Relaxed structures: Cd3HgS2Te2

In Cd3HgS2Te2, one S atom in 8 (next to 4 Cd) was replaced by P, Cl or I. All runs used one cell of 32 atoms, in which the atoms and the lattice relaxed.

Cd3HgS2Te2 (R3m), relaxed in vdW-DF3-opt2 (Quantum ESPRESSO):
{"group": "R3m", "cell": {"a": 4.403, "c": 43.382}, "sites": [["Cd", "3a", 0, 0, 0.2454], ["Cd", "3a", 0, 0, 0.5044], ["Cd", "3a", 0, 0, 0.746], ["Hg", "3a", 0, 0, 0.0048], ["S", "3a", 0, 0, 0.0638], ["S", "3a", 0, 0, 0.563], ["Te", "3a", 0, 0, 0.311], ["Te", "3a", 0, 0, 0.8116]]}

Cd3HgS2Te2 (R3m), relaxed in r2SCAN+D4 (our DFT code):
{"group": "R3m", "cell": {"a": 4.38, "c": 43.063}, "sites": [["Cd", "3a", 0, 0, 0.2456], ["Cd", "3a", 0, 0, 0.5044], ["Cd", "3a", 0, 0, 0.7458], ["Hg", "3a", 0, 0, 0.0045], ["S", "3a", 0, 0, 0.0637], ["S", "3a", 0, 0, 0.5632], ["Te", "3a", 0, 0, 0.3113], ["Te", "3a", 0, 0, 0.8115]]}

P substituting for S (next to 4 Cd) in Cd3HgS2Te2 (R3m), 1 in 8, relaxed in r2SCAN (our DFT code):
{"group": "R3m", "cell": {"a": 8.73, "c": 43.727}, "sites": [["Cd", "3a", 0, 0, 0.2449], ["Cd", "3a", 0, 0, 0.5072], ["Cd", "3a", 0, 0, 0.7463], ["Cd", "9b", 0.0104, 0.5052, 0.2439], ["Cd", "9b", 0.1678, 0.3356, 0.0794], ["Cd", "9b", 0.1679, 0.3358, 0.8386], ["Hg", "3a", 0, 0, 0.0073], ["Hg", "9b", 0.1689, 0.3379, 0.3375], ["P", "3a", 0, 0, 0.5637], ["S", "3a", 0, 0, 0.0649], ["S", "9b", 0.0006, 0.5003, 0.5631], ["S", "9b", 0.1669, 0.3338, 0.3963], ["Te", "3a", 0, 0, 0.3111], ["Te", "3a", 0, 0, 0.8116], ["Te", "9b", 0.1678, 0.3357, 0.1443], ["Te", "9b", 0.1698, 0.3397, 0.6444]]}

P substituting for S (next to 4 Cd) in Cd3HgS2Te2 (R3m), 1 in 8, relaxed in PBEsol (our DFT code):
{"group": "R3m", "cell": {"a": 8.644, "c": 43.306}, "sites": [["Cd", "3a", 0, 0, 0.0073], ["Cd", "3a", 0, 0, 0.2464], ["Cd", "3a", 0, 0, 0.745], ["Cd", "9b", 0.0095, 0.5047, 0.744], ["Cd", "9b", 0.1678, 0.3356, 0.5794], ["Cd", "9b", 0.168, 0.3359, 0.3387], ["Hg", "3a", 0, 0, 0.5074], ["Hg", "9b", 0.1689, 0.3378, 0.8376], ["P", "3a", 0, 0, 0.0639], ["S", "3a", 0, 0, 0.565], ["S", "9b", 0.0008, 0.5004, 0.0631], ["S", "9b", 0.1669, 0.3338, 0.8963], ["Te", "3a", 0, 0, 0.3116], ["Te", "3a", 0, 0, 0.8109], ["Te", "9b", 0.1681, 0.3361, 0.6443], ["Te", "9b", 0.17, 0.34, 0.1442]]}

P substituting for S (next to 4 Cd) in Cd3HgS2Te2 (R3m), 1 in 8, relaxed in HSE06 (our DFT code):
{"group": "R3m", "cell": {"a": 8.736, "c": 43.772}, "sites": [["Cd", "3a", 0, 0, 0.2553], ["Cd", "3a", 0, 0, 0.7532], ["Cd", "3a", 0, 0, 0.9931], ["Cd", "9b", 0.0017, 0.5008, 0.7535], ["Cd", "9b", 0.0024, 0.5012, 0.995], ["Cd", "9b", 0.1717, 0.3435, 0.5895], ["Hg", "3a", 0, 0, 0.493], ["Hg", "9b", 0.0036, 0.5018, 0.4955], ["P", "3a", 0, 0, 0.9365], ["S", "3a", 0, 0, 0.4356], ["S", "9b", 0.0004, 0.5002, 0.4372], ["S", "9b", 0.1669, 0.3338, 0.2704], ["Te", "3a", 0, 0, 0.1888], ["Te", "3a", 0, 0, 0.6883], ["Te", "9b", 0.0023, 0.5011, 0.689], ["Te", "9b", 0.0054, 0.5027, 0.1888]]}

Cl substituting for S (next to 4 Cd) in Cd3HgS2Te2 (R3m), 1 in 8, relaxed in r2SCAN (our DFT code):
{"group": "R3m", "cell": {"a": 8.883, "c": 43.274}, "sites": [["Cd", "3a", 0, 0, 0.2447], ["Cd", "3a", 0, 0, 0.7458], ["Cd", "3a", 0, 0, 0.9991], ["Cd", "9b", 0.0018, 0.5009, 0.2451], ["Cd", "9b", 0.0041, 0.5021, 0.004], ["Cd", "9b", 0.1813, 0.3627, 0.0808], ["Cl", "3a", 0, 0, 0.0621], ["Hg", "3a", 0, 0, 0.5036], ["Hg", "9b", 0.0049, 0.5024, 0.5053], ["S", "3a", 0, 0, 0.5633], ["S", "9b", 0.0005, 0.5003, 0.5643], ["S", "9b", 0.1676, 0.3353, 0.3962], ["Te", "3a", 0, 0, 0.3111], ["Te", "3a", 0, 0, 0.8114], ["Te", "9b", 0.004, 0.502, 0.8122], ["Te", "9b", 0.0053, 0.5027, 0.3118]]}

Cl substituting for S (next to 4 Cd) in Cd3HgS2Te2 (R3m), 1 in 8, relaxed in PBEsol (our DFT code):
{"group": "R3m", "cell": {"a": 8.797, "c": 42.856}, "sites": [["Cd", "3a", 0, 0, 0.2553], ["Cd", "3a", 0, 0, 0.5007], ["Cd", "3a", 0, 0, 0.7542], ["Cd", "9b", 0.0288, 0.5144, 0.7526], ["Cd", "9b", 0.1676, 0.3352, 0.5881], ["Cd", "9b", 0.1687, 0.3375, 0.8293], ["Cl", "3a", 0, 0, 0.4379], ["Hg", "3a", 0, 0, 0.9964], ["Hg", "9b", 0.169, 0.3379, 0.328], ["S", "3a", 0, 0, 0.9368], ["S", "9b", 0.0023, 0.5011, 0.4371], ["S", "9b", 0.1669, 0.3339, 0.269], ["Te", "3a", 0, 0, 0.189], ["Te", "3a", 0, 0, 0.6886], ["Te", "9b", 0.1687, 0.3375, 0.0212], ["Te", "9b", 0.1695, 0.3389, 0.5217]]}

Cl substituting for S (next to 4 Cd) in Cd3HgS2Te2 (R3m), 1 in 8, relaxed in HSE06 (our DFT code):
{"group": "R3m", "cell": {"a": 8.894, "c": 43.336}, "sites": [["Cd", "3a", 0, 0, 0.0014], ["Cd", "3a", 0, 0, 0.2538], ["Cd", "3a", 0, 0, 0.7551], ["Cd", "9b", 0.0305, 0.5153, 0.2523], ["Cd", "9b", 0.1674, 0.3348, 0.0881], ["Cd", "9b", 0.1686, 0.3373, 0.3293], ["Cl", "3a", 0, 0, 0.9381], ["Hg", "3a", 0, 0, 0.4961], ["Hg", "9b", 0.1686, 0.3372, 0.8284], ["S", "3a", 0, 0, 0.4368], ["S", "9b", 0.0015, 0.5007, 0.9371], ["S", "9b", 0.1669, 0.3337, 0.7695], ["Te", "3a", 0, 0, 0.1882], ["Te", "3a", 0, 0, 0.6887], ["Te", "9b", 0.1681, 0.3362, 0.5209], ["Te", "9b", 0.1695, 0.339, 0.0216]]}

I substituting for S (next to 4 Cd) in Cd3HgS2Te2 (R3m), 1 in 8, relaxed in r2SCAN (our DFT code):
{"group": "R3m", "cell": {"a": 8.921, "c": 43.564}, "sites": [["Cd", "3a", 0, 0, 0.2456], ["Cd", "3a", 0, 0, 0.4927], ["Cd", "3a", 0, 0, 0.7444], ["Cd", "9b", 0.0016, 0.5008, 0.7448], ["Cd", "9b", 0.0064, 0.5032, 0.5041], ["Cd", "9b", 0.1904, 0.3807, 0.5828], ["Hg", "3a", 0, 0, 0.005], ["Hg", "9b", 0.007, 0.5035, 0.0053], ["I", "3a", 0, 0, 0.5624], ["S", "3a", 0, 0, 0.0637], ["S", "9b", 0.0008, 0.5004, 0.0642], ["S", "9b", 0.1674, 0.3349, 0.8961], ["Te", "3a", 0, 0, 0.311], ["Te", "3a", 0, 0, 0.8108], ["Te", "9b", 0.0013, 0.5007, 0.3133], ["Te", "9b", 0.0115, 0.5058, 0.8109]]}

I substituting for S (next to 4 Cd) in Cd3HgS2Te2 (R3m), 1 in 8, relaxed in PBEsol (our DFT code):
{"group": "R3m", "cell": {"a": 8.832, "c": 43.109}, "sites": [["Cd", "3a", 0, 0, 0.2443], ["Cd", "3a", 0, 0, 0.7458], ["Cd", "3a", 0, 0, 0.9933], ["Cd", "9b", 0.0017, 0.5008, 0.2447], ["Cd", "9b", 0.0064, 0.5032, 0.0041], ["Cd", "9b", 0.1897, 0.3794, 0.0826], ["Hg", "3a", 0, 0, 0.505], ["Hg", "9b", 0.0064, 0.5032, 0.5054], ["I", "3a", 0, 0, 0.0625], ["S", "3a", 0, 0, 0.5637], ["S", "9b", 0.0007, 0.5003, 0.5642], ["S", "9b", 0.1677, 0.3355, 0.3961], ["Te", "3a", 0, 0, 0.3107], ["Te", "3a", 0, 0, 0.8111], ["Te", "9b", 0.0017, 0.5008, 0.8132], ["Te", "9b", 0.0117, 0.5058, 0.3108]]}

I substituting for S (next to 4 Cd) in Cd3HgS2Te2 (R3m), 1 in 8, relaxed in vdW-DF3-opt2 (Quantum ESPRESSO):
{"group": "R3m", "cell": {"a": 8.931, "c": 43.63}, "sites": [["Cd", "3a", 0, 0, 0.2441], ["Cd", "3a", 0, 0, 0.7455], ["Cd", "3a", 0, 0, 0.9926], ["Cd", "9b", 0.0026, 0.5013, 0.2448], ["Cd", "9b", 0.0074, 0.5037, 0.0042], ["Cd", "9b", 0.1892, 0.3784, 0.0826], ["Hg", "3a", 0, 0, 0.5047], ["Hg", "9b", 0.0078, 0.5039, 0.5057], ["I", "3a", 0, 0, 0.0621], ["S", "3a", 0, 0, 0.5636], ["S", "9b", 0.0009, 0.5005, 0.5645], ["S", "9b", 0.1675, 0.335, 0.3961], ["Te", "3a", 0, 0, 0.3105], ["Te", "3a", 0, 0, 0.8108], ["Te", "9b", 0.0029, 0.5014, 0.8131], ["Te", "9b", 0.0126, 0.5063, 0.3109]]}

I substituting for S (next to 4 Cd) in Cd3HgS2Te2 (R3m), 1 in 8, relaxed in r2SCAN+D4 (our DFT code):
{"group": "R3m", "cell": {"a": 8.882, "c": 43.366}, "sites": [["Cd", "3a", 0, 0, 0.2442], ["Cd", "3a", 0, 0, 0.7454], ["Cd", "3a", 0, 0, 0.9927], ["Cd", "9b", 0.002, 0.501, 0.2447], ["Cd", "9b", 0.0065, 0.5033, 0.0041], ["Cd", "9b", 0.1901, 0.3802, 0.0828], ["Hg", "3a", 0, 0, 0.5048], ["Hg", "9b", 0.0076, 0.5038, 0.5055], ["I", "3a", 0, 0, 0.0623], ["S", "3a", 0, 0, 0.5637], ["S", "9b", 0.0009, 0.5004, 0.5644], ["S", "9b", 0.1676, 0.3353, 0.3961], ["Te", "3a", 0, 0, 0.3107], ["Te", "3a", 0, 0, 0.8109], ["Te", "9b", 0.0021, 0.5011, 0.8133], ["Te", "9b", 0.0118, 0.5059, 0.3108]]}

I substituting for S (next to 4 Cd) in Cd3HgS2Te2 (R3m), 1 in 8, relaxed in HSE06 (our DFT code):
{"group": "R3m", "cell": {"a": 8.931, "c": 43.592}, "sites": [["Cd", "3a", 0, 0, 0.2461], ["Cd", "3a", 0, 0, 0.4929], ["Cd", "3a", 0, 0, 0.7446], ["Cd", "9b", 0.0015, 0.5007, 0.7448], ["Cd", "9b", 0.0058, 0.5029, 0.5041], ["Cd", "9b", 0.1902, 0.3804, 0.5828], ["Hg", "3a", 0, 0, 0.0051], ["Hg", "9b", 0.0055, 0.5027, 0.005], ["I", "3a", 0, 0, 0.5625], ["S", "3a", 0, 0, 0.0635], ["S", "9b", 0.0006, 0.5003, 0.0637], ["S", "9b", 0.1673, 0.3346, 0.8962], ["Te", "3a", 0, 0, 0.3116], ["Te", "3a", 0, 0, 0.811], ["Te", "9b", 0.0006, 0.5003, 0.3134], ["Te", "9b", 0.011, 0.5055, 0.8109]]}
